Relaxed structures: RbNaH2O2

One point defect at a time was put into RbNaH2O2: H vacancy (site 2 of 2); Na-on-Rb antisite. The perfect cell has 48 atoms. Its lattice was held, and the atoms relaxed.

A neutral H vacancy (site 2 of 2) in RbNaH2O2 (Pm), 48-atom cell, spin-polarized, relaxed in PBE:
47
Lattice="6.6709 0 5.9245 -1.9218 8.259 5.8411 -1.9218 -8.259 5.8411" pbc="T T T"
H -0.499 -2.079 3.542
O 0.292 -2.079 4.103
O 1.237 2.065 4.062
Na 0.976 -4.153 4.823
Na 1.275 -0.147 4.82
Na 4.705 -0.007 5.122
Rb -0.876 2.065 6.797
Rb -0.932 -2.045 6.896
Rb -0.932 6.174 6.896
Rb -1.019 -6.194 7.026
O 1.168 -4.108 7.021
O 1.181 -0.023 7.025
O 1.181 4.152 7.025
O 5.406 -0.013 7.192
Rb 3.282 2.065 7.449
Rb 3.22 -2.106 7.484
H 1.072 -4.339 7.956
H 1.167 0.087 7.987
H 1.167 4.043 7.987
H 5.708 -0.124 8.104
H -2.372 2.065 9.305
H -2.421 -2.05 9.383
H 1.164 -2.047 9.76
H 1.096 2.065 9.834
H 1.164 6.176 9.76
H 1.186 -6.194 9.885
O -1.63 -2.05 9.944
O -1.573 2.065 9.855
O 1.98 2.065 10.239
O 2.093 -6.194 10.279
O 1.932 -2.088 10.353
O 1.932 6.217 10.353
Na -0.647 -3.982 10.661
Na -0.946 0.023 10.665
Na 2.702 -0.001 10.936
Na 2.702 4.13 10.936
Na 2.783 -4.123 10.963
O -0.754 -0.022 12.862
O 3.484 -4.117 13.033
O 3.506 0.025 12.961
O 3.506 4.105 12.961
Rb 1.299 -2.024 13.325
Rb 1.33 2.065 13.304
H -0.85 0.21 13.797
H 3.787 -4.005 13.945
H 3.841 0.056 13.869
H 3.841 4.073 13.869

A neutral Na-on-Rb antisite in RbNaH2O2 (Pm), 48-atom cell, relaxed in PBE:
48
Lattice="6.6709 0 5.9245 -1.9218 8.259 5.8411 -1.9218 -8.259 5.8411" pbc="T T T"
H -0.211 2.067 3.276
H -0.405 -1.743 3.501
O 0.735 2.067 3.495
O 0.314 -2.006 4.1
Na 1.082 0.104 4.736
Na 1.082 4.031 4.736
Na 0.869 -4.05 4.889
Na 4.733 0.01 5.115
Rb -0.982 -2.052 6.882
Rb -0.982 6.186 6.882
O 1.072 0.063 6.955
O 1.072 4.071 6.955
Na -0.129 -6.192 7.118
O 1.121 -4.218 7.078
O 5.298 -0.165 7.278
Rb -1.119 2.067 7.268
Rb 3.201 -2.015 7.446
Rb 3.242 2.067 7.451
H 5.927 0.372 7.786
H 1.13 0.06 7.922
H 1.13 4.075 7.922
H 1.142 -3.968 8.015
H -2.327 -2.381 9.343
H 1.239 -6.192 9.805
O -1.608 -2.118 9.941
H 1.074 -2.097 9.893
H -2.615 2.067 9.896
H 1.203 2.067 9.922
H 1.074 6.231 9.893
O 1.978 -2.101 10.25
O 1.978 6.235 10.25
O 2.062 -6.192 10.322
O -1.752 2.067 10.339
O 2.105 2.067 10.284
Na -1.052 -0.075 10.73
Na 2.759 -0.045 10.923
Na 2.759 4.18 10.923
Na 2.811 -4.135 10.956
O -0.801 0.094 12.92
O 3.466 0.027 13.009
O 3.466 4.107 13.009
O 3.376 -3.959 13.119
Rb 1.279 -2.11 13.288
Rb 1.405 2.067 13.352
H 4.005 -4.496 13.627
H 3.687 -0.317 13.888
H -0.78 -0.157 13.856
H 3.687 4.451 13.888
